Computed properties of Mg4HfSiO8 (C2/m)

This crystal was modelled from Mg4SnSiO8 (C2/m; itself made from Mg2SnO4 by substitution) by replacing Sn by Hf.

Method
VASP relaxed the cell in PBE, with PBE PAW potentials (O, Mg, Si, Hf_pv), a 520 eV cutoff, Gaussian smearing of 0.02 eV. That geometry also served for the hybrid HSE06@PBE (GPAW). A copy was also relaxed with the machine-learned potential MACE-MPA-0.

Computing times, on virtual CPUs of a shared server
Method | k-points | One run
PBE (VASP) | 5×5×5 | not given
r2SCAN (VASP) | 5×5×5 | not given
HSE06@PBE (GPAW) | 3×3×3 | 6 min on 4 CPUs
MACE-MPA-0 | n/a | under 1 s on 1 CPU
One run is the wall time to compute the 14-atom cell from scratch, at fixed geometry with those k-points, plus any analysis of its bands, orbitals and charges, which differs between methods.

Properties
Property | Method and value
Band gap (eV) | PBE gives 3.30, HSE06@PBE gives 5.03
Formation energy (eV/atom) | PBE gives −2.832, MACE-MPA-0 gives −2.950
Volume per atom (Å³) | PBE gives 10.95, MACE-MPA-0 gives 11.03
Mean static permittivity | PBE gives 14.4
Bulk modulus (GPa) | PBE gives 146, MACE-MPA-0 gives 146
Harmonic-mean electron mass (m_e) | PBE gives 0.418

In PBE the gap is indirect; the valence edge is mainly O p; the conduction edge is mainly Hf d, O s and Si s.

Stability
At 0 K, PBE finds no imaginary vibration at the zone centre.

Structure
The crystal is monoclinic (C2/m). Its primitive cell in fractional coordinates:
a, b, c = 6.012, 6.012, 6.022 Å; α, β, γ = 119.99°, 119.99°, 59.55°
O 0.277 0.7207 0.2279
O 0.2896 0.2896 0.7951
O 0.7207 0.277 0.2279
O 0.263 0.263 0.2379
O 0.737 0.737 0.7621
O 0.7104 0.7104 0.2049
O 0.2793 0.723 0.7721
O 0.723 0.2793 0.7721
Mg 0.8623 0.8623 0.6219
Mg 0.1377 0.1377 0.3781
Mg 0 0.5 0
Mg 0.5 0 0
Si 0.5 0.5 0
Hf 0.5 0.5 0.5

Hf has 6 O at 2.03 to 2.10 Å; Si has 6 O at 1.80 to 1.91 Å.